Crystal record: Y2PdNi2 (P4/mbm)

The starting structure is that of Lu2Au2In (P42/mnm), with Au replaced by Ni, In replaced by Pd, and Lu replaced by Y.

Method
VASP relaxed the atoms and the lattice in PBE, with PBE PAW potentials (Ni_pv, Y_sv, Pd), a 520 eV cutoff, Gaussian smearing of 0.1 eV and 4×4×4 k-points along the computed cell's own vectors. The spins are collinear and spin–orbit coupling is left out, so no moment has an orbital part. An atom's moment is the part within a sphere round it, so the atoms' moments needn't add up to the cell's.

Computing times, on virtual CPUs of a shared server
Method | k-points | Work | Runs | Total CPU time
PBE (VASP) | 4×4×4 | 1 cell of 20 atoms, relaxed | 5 | 6.7 h
A total includes any relaxation, mostly from another method's geometry, and further runs for band edges, spin states, other properties or references, whose cells and meshes can differ.

The PBE formation energy is against the pure elements, each relaxed by the same method, and has no fitted corrections. In a test on known compounds, such values lay typically 0.05 eV per atom from measured enthalpies, and over 0.18 in one case of ten. It doesn't show whether the crystal is stable against other compounds.

Results
Net spin moment of the 20-atom cell: PBE gives 0.00 μB
Formation energy: PBE gives −0.561 eV/atom
Volume: PBE gives 18.63 Å³ per atom

In PBE the state given has no atom with a moment of 0.1 μB or more, and no gap or one of under 0.1 eV. Its spins started with sizes of 1.5 μB on Ni. The crystal was first relaxed from a start with parallel spins, and two other patterns of signs were then tried at that geometry. Both ended with much the same moments as the first. An order that wasn't tried may lie lower. The relaxation kept the symmetry of the atoms and their starting spins. Any distortions of under 0.02 Å were then averaged out. The crystal started in the space group P42/mnm and ended in P4/mbm.

Structure
The crystal is tetragonal (P4/mbm). Its 20-atom cell in extended XYZ format, in Å:
20
Lattice="7.0913 0 0 0 7.0913 0 0 0 7.4079" pbc="T T T"
Ni 4.382 2.71 1.852
Ni 2.71 4.382 1.852
Ni 0.836 0.836 5.556
Ni 6.255 6.255 5.556
Ni 2.71 4.382 5.556
Ni 4.382 2.71 5.556
Ni 6.255 6.255 1.852
Ni 0.836 0.836 1.852
Y 5.806 1.285 3.704
Y 1.285 5.806 3.704
Y 2.261 2.261 0
Y 4.831 4.831 0
Y 4.831 4.831 3.704
Y 2.261 2.261 3.704
Y 1.285 5.806 0
Y 5.806 1.285 0
Pd 3.546 0 1.852
Pd 0 3.546 5.556
Pd 3.546 0 5.556
Pd 0 3.546 1.852

Spin moments in μB, in the same order of atoms:
PBE: 0.00 0.00 0.00 0.00 0.00 0.00 0.00 0.00 0.00 0.00 0.00 0.00 0.00 0.00 0.00 0.00 0.00 0.00 0.00 0.00